Crystal record: Sc8Se3Te (P3m1)

Sc8Se3Te was derived from Bi8Se3S (P3m1; itself made from Bi2Se by substitution) by replacing S by Te, then replacing Bi by Sc.

Method
r2SCAN+D3(BJ): meta-GGA DFT (VASP), gave the structure
PBE+D3(BJ): plane-wave DFT (VASP), relaxed for itself

Computing times, on virtual CPUs of a shared server
Method | k-points | One run
r2SCAN+D3(BJ) (VASP) | 8×8×1 | 6.3 min on 1 CPU
PBE+D3(BJ) (VASP) | 8×8×1 | 3.1 min on 1 CPU
r2SCAN (VASP) | 8×8×1 | 53 min on 1 CPU
One run is the wall time to compute the 12-atom cell from scratch, at fixed geometry with those k-points, plus any analysis of its bands, orbitals and charges, which differs between methods.

Properties
Method | Formation energy (eV/atom) | Volume per atom (Å³)
r2SCAN+D3(BJ) | −1.055 | 23.13
PBE+D3(BJ) | −0.935 | 22.51

It has no band gap in r2SCAN+D3(BJ).

Structure
data_Sc8Se3Te
_symmetry_space_group_name_H-M 'P3m1'
_symmetry_Int_Tables_number 156
_cell_length_a 3.651
_cell_length_b 3.651
_cell_length_c 24.037
_cell_angle_alpha 90
_cell_angle_beta 90
_cell_angle_gamma 120
loop_
_atom_site_label
_atom_site_fract_x
_atom_site_fract_y
_atom_site_fract_z
Te1 0 0 0.2341
Se1 0.6667 0.3333 0.7649
Se2 0.3333 0.6667 0.3823
Se3 0.3333 0.6667 0.6273
Sc1 0.6667 0.3333 0.5556
Sc2 0 0 0.4524
Sc3 0.6667 0.3333 0.3153
Sc4 0 0 0.696
Sc5 0.6667 0.3333 0.0465
Sc6 0 0 0.9405
Sc7 0.3333 0.6667 0.1482
Sc8 0.3333 0.6667 0.8368